Relaxed structures: Na2AcBiSe4

In Na2AcBiSe4, every Ac atom was replaced by Y or La. Each began in the structure of Na2AcBiSe4, and the atoms and the lattice relaxed within its symmetry.

Na2AcBiSe4 (P2/m), relaxed in SOGGA11 (VASP):
{"group": "P2/m", "cell": {"a": 7.516, "b": 4.339, "c": 7.644, "beta": 109.09}, "sites": [["Ac", "1g", 0.5, 0, 0.5], ["Bi", "1f", 0, 0.5, 0.5], ["Na", "1a", 0, 0, 0], ["Na", "1e", 0.5, 0.5, 0], ["Se", "2m", 0.2327, 0, 0.7305], ["Se", "2n", 0.2435, 0.5, 0.2653]]}

Na2AcBiSe4 (P2/m), relaxed in r2SCAN+SOC (our DFT code):
{"group": "P2/m", "cell": {"a": 7.458, "b": 4.365, "c": 7.523, "beta": 109.74}, "sites": [["Ac", "1g", 0.5, 0, 0.5], ["Bi", "1e", 0.5, 0.5, 0], ["Na", "1a", 0, 0, 0], ["Na", "1f", 0, 0.5, 0.5], ["Se", "2m", 0.2574, 0, 0.763], ["Se", "2n", 0.2533, 0.5, 0.2408]]}

Na2AcBiSe4 (P2/m), relaxed in B3PW91 (VASP):
{"group": "P2/m", "cell": {"a": 7.521, "b": 4.369, "c": 7.53, "beta": 109.56}, "sites": [["Ac", "1g", 0.5, 0, 0.5], ["Bi", "1e", 0.5, 0.5, 0], ["Na", "1a", 0, 0, 0], ["Na", "1f", 0, 0.5, 0.5], ["Se", "2m", 0.2628, 0, 0.7656], ["Se", "2n", 0.2578, 0.5, 0.2412]]}

Na2YBiSe4 (P2/m), relaxed in PBEsol (our DFT code):
{"group": "P2/m", "cell": {"a": 7.189, "b": 4.127, "c": 7.328, "beta": 108.95}, "sites": [["Bi", "1f", 0, 0.5, 0.5], ["Na", "1a", 0, 0, 0], ["Na", "1e", 0.5, 0.5, 0], ["Se", "2m", 0.2526, 0, 0.7371], ["Se", "2n", 0.2619, 0.5, 0.2684], ["Y", "1g", 0.5, 0, 0.5]]}

Na2YBiSe4 (P2/m), relaxed in r2SCAN (our DFT code):
{"group": "P2/m", "cell": {"a": 7.249, "b": 4.165, "c": 7.37, "beta": 109.03}, "sites": [["Bi", "1f", 0, 0.5, 0.5], ["Na", "1a", 0, 0, 0], ["Na", "1e", 0.5, 0.5, 0], ["Se", "2m", 0.2521, 0, 0.7373], ["Se", "2n", 0.2612, 0.5, 0.2677], ["Y", "1g", 0.5, 0, 0.5]]}

Na2YBiSe4 (P2/m), relaxed in SOGGA11 (VASP):
{"group": "P2/m", "cell": {"a": 7.245, "b": 4.164, "c": 7.575, "beta": 108.46}, "sites": [["Bi", "1f", 0, 0.5, 0.5], ["Na", "1a", 0, 0, 0], ["Na", "1e", 0.5, 0.5, 0], ["Se", "2m", 0.2473, 0, 0.7288], ["Se", "2n", 0.2615, 0.5, 0.2744], ["Y", "1g", 0.5, 0, 0.5]]}

Na2YBiSe4 (P2/m), relaxed in r2SCAN+SOC (our DFT code):
{"group": "P2/m", "cell": {"a": 7.258, "b": 4.167, "c": 7.374, "beta": 109.04}, "sites": [["Bi", "1f", 0, 0.5, 0.5], ["Na", "1a", 0, 0, 0], ["Na", "1e", 0.5, 0.5, 0], ["Se", "2m", 0.2532, 0, 0.7379], ["Se", "2n", 0.2618, 0.5, 0.2676], ["Y", "1g", 0.5, 0, 0.5]]}

Na2YBiSe4 (P2/m), relaxed in B3PW91 (VASP):
{"group": "P2/m", "cell": {"a": 7.25, "b": 4.171, "c": 7.442, "beta": 108.87}, "sites": [["Bi", "1f", 0, 0.5, 0.5], ["Na", "1a", 0, 0, 0], ["Na", "1e", 0.5, 0.5, 0], ["Se", "2m", 0.251, 0, 0.7335], ["Se", "2n", 0.2625, 0.5, 0.2712], ["Y", "1g", 0.5, 0, 0.5]]}

Na2LaBiSe4 (P2/m), relaxed in HSE06 (our DFT code):
{"group": "P2/m", "cell": {"a": 7.407, "b": 4.282, "c": 7.433, "beta": 109.42}, "sites": [["Bi", "1f", 0, 0.5, 0.5], ["La", "1g", 0.5, 0, 0.5], ["Na", "1a", 0, 0, 0], ["Na", "1e", 0.5, 0.5, 0], ["Se", "2m", 0.2403, 0, 0.7373], ["Se", "2n", 0.2485, 0.5, 0.2618]]}

Na2LaBiSe4 (P2/m), relaxed in SOGGA11 (VASP):
{"group": "P2/m", "cell": {"a": 7.407, "b": 4.274, "c": 7.594, "beta": 108.9}, "sites": [["Bi", "1f", 0, 0.5, 0.5], ["La", "1g", 0.5, 0, 0.5], ["Na", "1a", 0, 0, 0], ["Na", "1e", 0.5, 0.5, 0], ["Se", "2m", 0.2384, 0, 0.7297], ["Se", "2n", 0.2518, 0.5, 0.2703]]}

Na2LaBiSe4 (P2/m), relaxed in r2SCAN+SOC (our DFT code):
{"group": "P2/m", "cell": {"a": 7.412, "b": 4.294, "c": 7.42, "beta": 109.56}, "sites": [["Bi", "1e", 0.5, 0.5, 0], ["La", "1g", 0.5, 0, 0.5], ["Na", "1a", 0, 0, 0], ["Na", "1f", 0, 0.5, 0.5], ["Se", "2m", 0.2589, 0, 0.7571], ["Se", "2n", 0.2591, 0.5, 0.2491]]}

Na2LaBiSe4 (P2/m), relaxed in B3PW91 (VASP):
{"group": "P2/m", "cell": {"a": 7.419, "b": 4.298, "c": 7.473, "beta": 109.37}, "sites": [["Bi", "1f", 0, 0.5, 0.5], ["La", "1g", 0.5, 0, 0.5], ["Na", "1a", 0, 0, 0], ["Na", "1e", 0.5, 0.5, 0], ["Se", "2m", 0.2404, 0, 0.7363], ["Se", "2n", 0.2497, 0.5, 0.2632]]}

Na2YBiSe4 (P2/m), held on the lattice of Na2AcBiSe4, relaxed in HSE06 (our DFT code):
{"group": "P2/m", "cell": {"a": 7.475, "b": 4.353, "c": 7.518, "beta": 109.63}, "sites": [["Bi", "1e", 0.5, 0.5, 0], ["Na", "1a", 0, 0, 0], ["Na", "1f", 0, 0.5, 0.5], ["Se", "2m", 0.275, 0, 0.7523], ["Se", "2n", 0.2785, 0.5, 0.2643], ["Y", "1g", 0.5, 0, 0.5]]}

Na2YBiSe4 (P2/m), held on the lattice of Na2AcBiSe4, relaxed in PBEsol (our DFT code):
{"group": "P2/m", "cell": {"a": 7.382, "b": 4.325, "c": 7.46, "beta": 109.77}, "sites": [["Bi", "1e", 0.5, 0.5, 0], ["Na", "1a", 0, 0, 0], ["Na", "1f", 0, 0.5, 0.5], ["Se", "2m", 0.2725, 0, 0.7504], ["Se", "2n", 0.2771, 0.5, 0.2648], ["Y", "1g", 0.5, 0, 0.5]]}

Na2YBiSe4 (P2/m), held on the lattice of Na2AcBiSe4, relaxed in r2SCAN (our DFT code):
{"group": "P2/m", "cell": {"a": 7.453, "b": 4.362, "c": 7.523, "beta": 109.74}, "sites": [["Bi", "1e", 0.5, 0.5, 0], ["Na", "1a", 0, 0, 0], ["Na", "1f", 0, 0.5, 0.5], ["Se", "2m", 0.2723, 0, 0.7507], ["Se", "2n", 0.2764, 0.5, 0.2642], ["Y", "1g", 0.5, 0, 0.5]]}

Na2YBiSe4 (P2/m), held on the lattice of Na2AcBiSe4, relaxed in SOGGA11 (VASP):
{"group": "P2/m", "cell": {"a": 7.516, "b": 4.339, "c": 7.644, "beta": 109.09}, "sites": [["Bi", "1f", 0, 0.5, 0.5], ["Na", "1a", 0, 0, 0], ["Na", "1e", 0.5, 0.5, 0], ["Se", "2m", 0.2441, 0, 0.7209], ["Se", "2n", 0.2632, 0.5, 0.2814], ["Y", "1g", 0.5, 0, 0.5]]}

Na2YBiSe4 (P2/m), held on the lattice of Na2AcBiSe4, relaxed in r2SCAN+SOC (our DFT code):
{"group": "P2/m", "cell": {"a": 7.458, "b": 4.365, "c": 7.523, "beta": 109.73}, "sites": [["Bi", "1e", 0.5, 0.5, 0], ["Na", "1a", 0, 0, 0], ["Na", "1f", 0, 0.5, 0.5], ["Se", "2m", 0.2714, 0, 0.7494], ["Se", "2n", 0.276, 0.5, 0.265], ["Y", "1g", 0.5, 0, 0.5]]}

Na2YBiSe4 (P2/m), held on the lattice of Na2AcBiSe4, relaxed in B3PW91 (VASP):
{"group": "P2/m", "cell": {"a": 7.517, "b": 4.37, "c": 7.531, "beta": 109.58}, "sites": [["Bi", "1e", 0.5, 0.5, 0], ["Na", "1a", 0, 0, 0], ["Na", "1f", 0, 0.5, 0.5], ["Se", "2m", 0.2762, 0, 0.7521], ["Se", "2n", 0.28, 0.5, 0.2655], ["Y", "1g", 0.5, 0, 0.5]]}
